Relaxed structures: PtNb2S4Se2

In PtNb2S4Se2, a fraction x of the Nb atoms was replaced by Ta. Every composition used one cell of 9 atoms with 2 of these sites, and the atoms and the lattice relaxed.

PtNb2S4Se2 (C2/m), relaxed in vdW-DF3-opt1 (Quantum ESPRESSO):
{"group": "C2/m", "cell": {"a": 12.155, "b": 3.278, "c": 9.883, "beta": 114.99}, "sites": [["Nb", "4i", 0.179, 0.5, 0.2905], ["Pt", "2a", 0, 0, 0], ["S", "4i", 0.1672, 0.5, 0.5468], ["S", "4i", 0.2116, 0, 0.1233], ["Se", "4i", 0.0006, 0, 0.7506]]}

PtNb2S4Se2 (C2/m), relaxed in HSE06+D3(BJ) (our DFT code):
{"group": "C2/m", "cell": {"a": 11.676, "b": 3.257, "c": 9.685, "beta": 113.92}, "sites": [["Nb", "4i", 0.182, 0.5, 0.2914], ["Pt", "2a", 0, 0, 0], ["S", "4i", 0.1631, 0.5, 0.5459], ["S", "4i", 0.2155, 0, 0.1224], ["Se", "4i", 0.0014, 0, 0.7491]]}

PtNb2S4Se2 (C2/m), relaxed in LDA (SIESTA):
{"group": "C2/m", "cell": {"a": 11.846, "b": 3.234, "c": 9.683, "beta": 113.99}, "sites": [["Nb", "4i", 0.1786, 0.5, 0.2895], ["Pt", "2a", 0, 0, 0], ["S", "4i", 0.1657, 0.5, 0.5484], ["S", "4i", 0.2138, 0, 0.1199], ["Se", "4i", 0.0044, 0, 0.7471]]}

PtTaNbS4Se2 (Cm), relaxed in rVV10 (our DFT code):
{"group": "Cm", "cell": {"a": 12.32, "b": 3.342, "c": 10.073, "beta": 114.62}, "sites": [["Nb", "2a", 0.3188, 0, 0.7073], ["Pt", "2a", 0.4993, 0.5, 0.9991], ["S", "2a", 0.1664, 0.5, 0.5471], ["S", "2a", 0.2103, 0, 0.1254], ["S", "2a", 0.2889, 0.5, 0.8751], ["S", "2a", 0.3336, 0, 0.4521], ["Se", "2a", 0.0019, 0, 0.2495], ["Se", "2a", 0.499, 0.5, 0.7505], ["Ta", "2a", 0.1817, 0.5, 0.2939]]}

PtTaNbS4Se2 (Cm), relaxed in vdW-DF3-opt1 (Quantum ESPRESSO):
{"group": "Cm", "cell": {"a": 12.155, "b": 3.279, "c": 9.9, "beta": 114.95}, "sites": [["Nb", "2a", 0.3206, 0, 0.7091], ["Pt", "2a", 0.4994, 0.5, 0.9991], ["S", "2a", 0.167, 0.5, 0.5465], ["S", "2a", 0.2112, 0, 0.1243], ["S", "2a", 0.2881, 0.5, 0.8761], ["S", "2a", 0.3331, 0, 0.4531], ["Se", "2a", 0.0003, 0, 0.7505], ["Se", "2a", 0.0005, 0, 0.2493], ["Ta", "2a", 0.1799, 0.5, 0.292]]}

PtTaNbS4Se2 (Cm), relaxed in HSE06+D3(BJ) (our DFT code):
{"group": "Cm", "cell": {"a": 11.67, "b": 3.263, "c": 9.705, "beta": 113.82}, "sites": [["Nb", "2a", 0.1824, 0.5, 0.2916], ["Pt", "2a", 0.0007, 0, 0.001], ["S", "2a", 0.1625, 0.5, 0.5458], ["S", "2a", 0.2159, 0, 0.1231], ["S", "2a", 0.2849, 0.5, 0.8771], ["S", "2a", 0.3368, 0, 0.4539], ["Se", "2a", 0.0008, 0, 0.7496], ["Se", "2a", 0.4989, 0.5, 0.2509], ["Ta", "2a", 0.3171, 0, 0.7071]]}

PtTaNbS4Se2 (Cm), relaxed in LDA (SIESTA):
{"group": "Cm", "cell": {"a": 11.811, "b": 3.234, "c": 9.681, "beta": 113.83}, "sites": [["Nb", "2a", 0.1793, 0.5, 0.29], ["Pt", "2a", 0.0005, 0, 0.0007], ["S", "2a", 0.1655, 0.5, 0.549], ["S", "2a", 0.2144, 0, 0.1203], ["S", "2a", 0.2862, 0.5, 0.8786], ["S", "2a", 0.335, 0, 0.4523], ["Se", "2a", 0.0033, 0, 0.7468], ["Se", "2a", 0.4958, 0.5, 0.2533], ["Ta", "2a", 0.3201, 0, 0.709]]}

PtTa2S4Se2 (C2/m), relaxed in rVV10 (our DFT code):
{"group": "C2/m", "cell": {"a": 12.323, "b": 3.342, "c": 10.088, "beta": 114.59}, "sites": [["Pt", "2a", 0, 0, 0], ["S", "4i", 0.1664, 0.5, 0.5475], ["S", "4i", 0.2107, 0, 0.1259], ["Se", "4i", 0.0021, 0, 0.2496], ["Ta", "4i", 0.1819, 0.5, 0.294]]}

PtTa2S4Se2 (C2/m), relaxed in HSE06+D3(BJ) (our DFT code):
{"group": "C2/m", "cell": {"a": 11.657, "b": 3.271, "c": 9.726, "beta": 113.71}, "sites": [["Pt", "2a", 0, 0, 0], ["S", "4i", 0.1626, 0.5, 0.546], ["S", "4i", 0.2156, 0, 0.1236], ["Se", "4i", 0.0005, 0, 0.7496], ["Ta", "4i", 0.1833, 0.5, 0.2932]]}

PtTa2S4Se2 (C2/m), relaxed in LDA (SIESTA):
{"group": "C2/m", "cell": {"a": 11.777, "b": 3.234, "c": 9.68, "beta": 113.69}, "sites": [["Pt", "2a", 0, 0, 0], ["S", "4i", 0.165, 0.5, 0.5483], ["S", "4i", 0.2145, 0, 0.1217], ["Se", "4i", 0.0032, 0, 0.7465], ["Ta", "4i", 0.1804, 0.5, 0.2915]]}
